Monoclinic In2Al2S5O from first principles

In2Al2S5O was derived from InAlO3 (R32; itself made from Al2O3 by substitution) by replacing 83.3% of the O by S in an ordered pattern.

We optimised the atoms and lattice with plane-wave PBEsol in our DFT code, keeping the symmetry. For comparison we relaxed it with the machine-learned potential MACE-MPA-0 and r2SCAN+D3(BJ) (our DFT code).

Computing times, on virtual CPUs of a shared Intel Xeon (Granite Rapids) server
Method | k-points | One run
PBEsol (our DFT code) | 6×6×6 | 3.9 min on 1 CPU
r2SCAN+D3(BJ) (our DFT code) | 6×6×6 | 92 s on 1 CPU
MACE-MPA-0 | n/a | under 1 s on 1 CPU
One run is the wall time to compute the 10-atom cell from scratch, at fixed geometry with those k-points, plus any analysis of its bands, orbitals and charges, which differs between methods.

The formation energy's elemental references include the S8 molecule. In PBEsol, the valence edge lies off the points of symmetry and was only roughly located, which at times puts the hole mass 10% or more off.

data_In2Al2S5O
_symmetry_space_group_name_H-M 'C2'
_symmetry_Int_Tables_number 5
_cell_length_a 10.732
_cell_length_b 6.114
_cell_length_c 6.413
_cell_angle_alpha 90
_cell_angle_beta 122.48
_cell_angle_gamma 90
loop_
_atom_site_label
_atom_site_fract_x
_atom_site_fract_y
_atom_site_fract_z
S1 0 0.322 0
S2 0.3552 0.1409 0.5118
S3 0.1631 0.8237 0.0013
O1 0 0.2507 0.5
Al1 0.1016 0.4765 0.778
In1 0.0856 0.0225 0.3226

Property | PBEsol | MACE-MPA-0 | r2SCAN+D3(BJ)
Band gap (eV) | 0.73 | n/a | 1.30
Formation energy (eV/atom) | −0.991 | −0.922 | −1.205
Volume per atom (Å³) | 17.75 | 18.47 | 17.70
Harmonic-mean electron mass (m_e) | 0.145 | n/a | n/a
Harmonic-mean hole mass (m_e) | 1.11 | n/a | n/a

In PBEsol the gap is nearly direct; the valence edge is mainly S p. Local-orbital WC in the program SIESTA disagrees on the harmonic-mean hole mass, giving 0.48 m_e.

At 0 K, MACE-MPA-0 finds it unstable, with imaginary vibration at the zone centre (down to 41i cm⁻¹). Its PBEsol energy of mixing from InAlO3 and InAlS3 in the R32 structure is +77 meV/atom.